Crystal record: SrCaAuZn (Amm2)

The starting structure is a calculated one from the Alexandria database (agm005207942).

Our DFT code relaxed the cell in r2SCAN, with our DFT code's soft PAW datasets, plane waves to 500 eV, Gaussian smearing of 0.1 eV. A copy was also relaxed with PBEsol (our DFT code).

Computing times, on virtual CPUs of a shared AMD EPYC server
Method | k-points | One run
r2SCAN (our DFT code) | 9×10×10 | 1.9 min on 1 CPU
PBEsol (our DFT code) | 9×10×10 | 59 s on 1 CPU
v2-sregTM (VASP) | 9×10×10 | not given
r2SCAN+SOC (our DFT code) | 9×10×10 | 1.8 min on 2 CPUs
HSE06 (our DFT code) | 7×8×8 | 70 s on 6 CPUs
HSE12 (our DFT code) | 7×8×8 | 69 s on 6 CPUs
One run is the wall time to compute the 4-atom cell from scratch, at fixed geometry with those k-points, plus any analysis of its bands, orbitals and charges, which differs between methods.

The plasma energy is the unscreened one, from the bands' slopes on the Fermi surface, which was sampled on a fine grid of its own, and not on the k-mesh. It is not the plasmon's energy, which is shifted by transitions between bands. Among metals that have been measured, Drude fits to optical data mostly come within 10% of such values for simple and noble metals. They are up to about 40% lower for transition metals and their compounds, and lower still for strongly correlated ones. The mean over directions is a root mean square. Spin-orbit coupling can matter with Au: in tests on metals with 5d elements, it lowered the plasma energy by 5% typically and 17% at most. The resistivity is only the part that phonons cause in a perfect, ordered crystal, by the Boltzmann equation with harmonic phonons and no thermal expansion. In tests, half of 74 compounds measured 1.1 to 2 times r2SCAN's value, or 1.2 to 2.1 times PBEsol's, in part from their defects. A quarter measured more, carbides often several times as much, and a few about a third less than was computed. Spin-orbit coupling is left out, and can matter with Au: in tests with Ta, W, Re, Ir and Pt, leaving it out put the resistivity 4 to 36% low. The mean over directions is the inverse of the mean conductivity, and is near a polycrystal's value.

The crystal is orthorhombic (Amm2). Its primitive cell in POSCAR format:
SrCaAuZn
1.0
4.4527 0 0
0 2.1948 5.7352
0 -2.1948 5.7352
Ca Zn Sr Au
1 1 1 1
Direct
0.5 0.715 0.715
0 0.2878 0.2878
0 0.0002 0.0002
0.5 0.4153 0.4153

Method | Formation energy (eV/atom) | Volume per atom (Å³) | Resistivity from phonons at 300 K (mean over directions), in μΩ cm | Drude plasma energy (mean over directions), in eV
r2SCAN | −0.534 | 28.02 | 23.3 | 4.02
PBEsol | −0.482 | 27.06 | 23.3 | 3.90

It has no band gap in r2SCAN. It has none in HSE06 or HSE12 either.

At 0 K, r2SCAN finds no imaginary vibration in a supercell of 108 atoms.